Relaxed structures: TiN

In TiN, a fraction x of the Ti atoms was replaced by V. Every composition used one cell of 8 atoms with 4 of these sites, and the atoms and the lattice relaxed.

TiN (Fm-3m), relaxed in optPBE-vdW (VASP):
{"group": "Fm-3m", "cell": {"a": 4.261}, "sites": [["N", "4b", 0, 0, 0.5], ["Ti", "4a", 0, 0, 0]]}

TiN (Fm-3m), relaxed in SCAN (VASP):
{"group": "Fm-3m", "cell": {"a": 4.234}, "sites": [["N", "4b", 0, 0, 0.5], ["Ti", "4a", 0, 0, 0]]}

TiN (Fm-3m), relaxed in vdW-DF-cx (SIESTA):
{"group": "Fm-3m", "cell": {"a": 4.228}, "sites": [["N", "4b", 0, 0, 0.5], ["Ti", "4a", 0, 0, 0]]}

Ti3VN4 (Pm-3m), spin-polarized, relaxed in PBEsol (VASP):
{"group": "Pm-3m", "cell": {"a": 4.176}, "sites": [["N", "1b", 0.5, 0.5, 0.5], ["N", "3d", 0, 0, 0.5], ["Ti", "3c", 0, 0.5, 0.5], ["V", "1a", 0, 0, 0]]}

Ti3VN4 (Pm-3m), spin-polarized, relaxed in LDA (Quantum ESPRESSO) (doubtful):
{"group": "Pm-3m", "cell": {"a": 4.143}, "sites": [["N", "1b", 0.5, 0.5, 0.5], ["N", "3d", 0, 0, 0.5], ["Ti", "3c", 0, 0.5, 0.5], ["V", "1a", 0, 0, 0]]}

Ti3VN4 (Pm-3m), spin-polarized, relaxed in SCAN (VASP) (doubtful: the cells may be in different spin or electronic states, so their differences needn't come from the stated change):
{"group": "Pm-3m", "cell": {"a": 4.226}, "sites": [["N", "1b", 0.5, 0.5, 0.5], ["N", "3d", 0, 0, 0.5], ["Ti", "3c", 0, 0.5, 0.5], ["V", "1a", 0, 0, 0]]}

TiVN2 (P4/mmm), relaxed in r2SCAN (VASP):
{"group": "P4/mmm", "cell": {"a": 2.949, "c": 4.182}, "sites": [["N", "1b", 0, 0, 0.5], ["N", "1c", 0.5, 0.5, 0], ["Ti", "1d", 0.5, 0.5, 0.5], ["V", "1a", 0, 0, 0]]}

TiVN2 (P4/mmm), relaxed in LDA (Quantum ESPRESSO):
{"group": "P4/mmm", "cell": {"a": 2.905, "c": 4.113}, "sites": [["N", "1b", 0, 0, 0.5], ["N", "1c", 0.5, 0.5, 0], ["Ti", "1d", 0.5, 0.5, 0.5], ["V", "1a", 0, 0, 0]]}

TiVN2 (P4/mmm), relaxed in optPBE-vdW (VASP):
{"group": "P4/mmm", "cell": {"a": 2.966, "c": 4.204}, "sites": [["N", "1b", 0, 0, 0.5], ["N", "1c", 0.5, 0.5, 0], ["Ti", "1d", 0.5, 0.5, 0.5], ["V", "1a", 0, 0, 0]]}

TiVN2 (P4/mmm), relaxed in SCAN (VASP):
{"group": "P4/mmm", "cell": {"a": 2.943, "c": 4.171}, "sites": [["N", "1b", 0, 0, 0.5], ["N", "1c", 0.5, 0.5, 0], ["Ti", "1d", 0.5, 0.5, 0.5], ["V", "1a", 0, 0, 0]]}

TiVN2 (P4/mmm), relaxed in vdW-DF-cx (SIESTA):
{"group": "P4/mmm", "cell": {"a": 2.943, "c": 4.17}, "sites": [["N", "1b", 0, 0, 0.5], ["N", "1c", 0.5, 0.5, 0], ["Ti", "1d", 0.5, 0.5, 0.5], ["V", "1a", 0, 0, 0]]}

TiV3N4 (Pm-3m), unstable to distortion according to a learned potential, relaxed in PBEsol (VASP):
{"group": "Pm-3m", "cell": {"a": 4.109}, "sites": [["N", "1a", 0, 0, 0], ["N", "3c", 0, 0.5, 0.5], ["Ti", "1b", 0.5, 0.5, 0.5], ["V", "3d", 0, 0, 0.5]]}

TiV3N4 (Pm-3m), unstable to distortion according to a learned potential, relaxed in LDA (Quantum ESPRESSO):
{"group": "Pm-3m", "cell": {"a": 4.076}, "sites": [["N", "1a", 0, 0, 0], ["N", "3c", 0, 0.5, 0.5], ["Ti", "1b", 0.5, 0.5, 0.5], ["V", "3d", 0, 0, 0.5]]}

TiV3N4 (Pm-3m), unstable to distortion according to a learned potential, relaxed in SCAN (VASP):
{"group": "Pm-3m", "cell": {"a": 4.127}, "sites": [["N", "1a", 0, 0, 0], ["N", "3c", 0, 0.5, 0.5], ["Ti", "1b", 0.5, 0.5, 0.5], ["V", "3d", 0, 0, 0.5]]}

VN (Fm-3m), relaxed in optPBE-vdW (VASP):
{"group": "Fm-3m", "cell": {"a": 4.132}, "sites": [["N", "4b", 0, 0, 0.5], ["V", "4a", 0, 0, 0]]}

VN (Fm-3m), relaxed in SCAN (VASP):
{"group": "Fm-3m", "cell": {"a": 4.092}, "sites": [["N", "4b", 0, 0, 0.5], ["V", "4a", 0, 0, 0]]}
